Monoclinic Sb3AsTa4O16 from first principles

This crystal was derived from BiNbO4 (Pnna) by replacing Bi by As, then replacing Nb by Ta, then replacing 75% of the As by Sb in an ordered pattern.

Method
The DFT code relaxed the cell in PBE, with the DFT code's soft PAW datasets, plane waves to 420 eV, Gaussian smearing of 0.02 eV. That geometry also served for the hybrid HSE06. A copy was also relaxed with the machine-learned potential MACE-MPA-0.

Computing times, on virtual CPUs of a shared Intel Xeon (Granite Rapids) server
Method | k-points | One run
PBE | 4×2×4 | 3 min on 1 CPU
HSE06 | 2×1×2 | 4.2 min on 1 CPU
MACE-MPA-0 | n/a | under 1 s on 1 CPU
One run is the wall time to compute the 24-atom cell from scratch, at fixed geometry with those k-points, plus any analysis of its bands, orbitals and charges, which differs between methods.

In PBE, the valence edge lies off the points of symmetry and was only roughly located, which at times puts the hole mass 10% or more off. A review of the runs doubts the band gap from HSE06, as the step to a band edge, which was taken from another method's bands, may not hold here.

Properties
Method | Band gap (eV) | Formation energy (eV/atom) | Volume per atom (Å³) | Harmonic-mean hole mass (m_e)
PBE | 3.03 | −2.194 | 14.02 | 2.86
HSE06 | 4.19 | n/a | n/a | n/a
MACE-MPA-0 | n/a | −2.394 | 14.15 | n/a

In PBE the valence edge is mainly O p; the conduction edge is mainly Ta d. With 5×3×5 k-points in place of 4×2×4, PBE gives a harmonic-mean hole mass of 4.15 m_e.

Stability
At 0 K, MACE-MPA-0 finds it unstable, with imaginary vibration at the zone centre (down to 133i cm⁻¹).

Structure
The crystal is monoclinic, P2 (No. 3), with a = 5.604 Å, b = 5.030 Å, c = 11.941 Å, β = 90.2°. Its sites are O 2e (0.332, 0.087, 0.5951), 2e (0.677, 0.414, 0.0931), 2e (0.168, 0.913, 0.4048), 2e (0.159, 0.589, 0.0908), 2e (0.092, 0.485, 0.6994), 2e (0.100, 0.999, 0.7995), 2e (0.405, 0.505, 0.2965), 2e (0.403, 0.988, 0.1974); Ta 2e (0.630, 0.246, 0.2467), 2e (0.127, 0.748, 0.2511); Sb 1c (1/2, 0.697, 0), 1d (1/2, 0.807, 1/2), 1b (0, 0.197, 1/2); As 1a (0, 0.354, 0).